Crystal record: TaMo2S6 (Cm)

This crystal was built from TaMo2Se6 (Cm; itself made from MoSe2 by substitution) by replacing Se by S.

r2SCAN+D3(BJ): meta-GGA DFT (VASP), gave the structure
rev-vdW-DF2: plane-wave DFT (VASP), relaxed for itself

Computing times, on virtual CPUs of a shared AMD EPYC server
Method | k-points | One run
r2SCAN+D3(BJ) (VASP) | 10×5×10 | not given
r2SCAN+D3(BJ) (GPAW) | 10×5×10 | 15 min on 8 CPUs
rev-vdW-DF2 (VASP) | 10×5×10 | not given
OFR2 (VASP) | 10×5×10 | not given
One run is the wall time to compute the 9-atom cell from scratch, at fixed geometry with those k-points, plus any analysis of its bands, orbitals and charges, which differs between methods.

The formation energy's elemental references include the S8 molecule. The density of states is a broadened average over interpolated bands, and can be 20% or more from the value at the Fermi level itself.

Formation energy (eV/atom): r2SCAN+D3(BJ) gives −1.122, rev-vdW-DF2 gives −1.091
Volume per atom (Å³): r2SCAN+D3(BJ) gives 18.21, rev-vdW-DF2 gives 18.12
Density of states within 0.4 eV of E_F (states/eV per atom): r2SCAN+D3(BJ) gives 0.27, rev-vdW-DF2 gives 0.32

It has no band gap in r2SCAN+D3(BJ), and the states at the Fermi level are mainly Mo d and Ta d.

Monoclinic, Cm (No. 8), with a = 16.821 Å, b = 3.235 Å, c = 6.307 Å, β = 107.3°
S 2a (0.8609, 0, 0.746), 2a (0.9174, 0, 0.253), 2a (0.1960, 0, 0.746), 2a (0.2524, 0, 0.254), 2a (0.5247, 0, 0.741), 2a (0.5823, 0, 0.258)
Mo 2a (0.7800, 0, 0.000), 2a (0.4430, 0, 0.000)
Ta 2a (0.1097, 0, 0.999)